Relaxed structures: Cs4MgCdPb2

In Cs4MgCdPb2, every Pb atom was replaced by Si, Ge or Sn. Each began in the structure of Cs4MgCdPb2, and the atoms and the lattice relaxed within its symmetry.

Cs4MgCdPb2 (C2/m), relaxed in PBEsol (VASP):
{"group": "C2/m", "cell": {"a": 8.933, "b": 12.005, "c": 6.839, "beta": 90.01}, "sites": [["Cd", "2c", 0, 0, 0.5], ["Cs", "8j", 0.1441, 0.3304, 0.7473], ["Mg", "2a", 0, 0, 0], ["Pb", "4i", 0.2463, 0.5, 0.2494]]}

Cs4MgCdPb2 (C2/m), relaxed in SOGGA (VASP):
{"group": "C2/m", "cell": {"a": 8.885, "b": 11.972, "c": 6.794, "beta": 90.06}, "sites": [["Cd", "2c", 0, 0, 0.5], ["Cs", "8j", 0.1444, 0.3301, 0.7476], ["Mg", "2a", 0, 0, 0], ["Pb", "4i", 0.2445, 0.5, 0.2502]]}

Cs4MgCdSi2 (C2/m), relaxed in PBEsol (VASP):
{"group": "C2/m", "cell": {"a": 8.414, "b": 11.503, "c": 6.497, "beta": 90.24}, "sites": [["Cd", "2c", 0, 0, 0.5], ["Cs", "8j", 0.1386, 0.3317, 0.7484], ["Mg", "2a", 0, 0, 0], ["Si", "4i", 0.236, 0, 0.7464]]}

Cs4MgCdGe2 (C2/m), relaxed in PBEsol (VASP):
{"group": "C2/m", "cell": {"a": 8.444, "b": 11.562, "c": 6.539, "beta": 90.05}, "sites": [["Cd", "2c", 0, 0, 0.5], ["Cs", "8j", 0.1389, 0.3316, 0.748], ["Ge", "4i", 0.2406, 0, 0.7484], ["Mg", "2a", 0, 0, 0]]}

Cs4MgCdSn2 (C2/m), relaxed in PBEsol (VASP):
{"group": "C2/m", "cell": {"a": 8.885, "b": 11.903, "c": 6.753, "beta": 90.2}, "sites": [["Cd", "2c", 0, 0, 0.5], ["Cs", "8j", 0.1423, 0.3311, 0.7478], ["Mg", "2a", 0, 0, 0], ["Sn", "4i", 0.2481, 0, 0.749]]}

Cs4MgCdSn2 (C2/m), relaxed in SOGGA (VASP):
{"group": "C2/m", "cell": {"a": 8.833, "b": 11.865, "c": 6.711, "beta": 90.24}, "sites": [["Cd", "2c", 0, 0, 0.5], ["Cs", "8j", 0.1427, 0.3307, 0.7481], ["Mg", "2a", 0, 0, 0], ["Sn", "4i", 0.2499, 0, 0.7482]]}

Cs4MgCdGe2 (C2/m), held on the lattice of Cs4MgCdPb2, relaxed in r2SCAN (VASP):
{"group": "C2/m", "cell": {"a": 9.066, "b": 12.223, "c": 6.982, "beta": 90.15}, "sites": [["Cd", "2c", 0, 0, 0.5], ["Cs", "8j", 0.1457, 0.333, 0.2533], ["Ge", "4i", 0.219, 0, 0.251], ["Mg", "2a", 0, 0, 0]]}

Cs4MgCdGe2 (C2/m), held on the lattice of Cs4MgCdPb2, relaxed in PBEsol (VASP):
{"group": "C2/m", "cell": {"a": 8.933, "b": 12.002, "c": 6.84, "beta": 90.01}, "sites": [["Cd", "2c", 0, 0, 0.5], ["Cs", "8j", 0.1465, 0.3324, 0.7471], ["Ge", "4i", 0.2256, 0, 0.7473], ["Mg", "2a", 0, 0, 0]]}
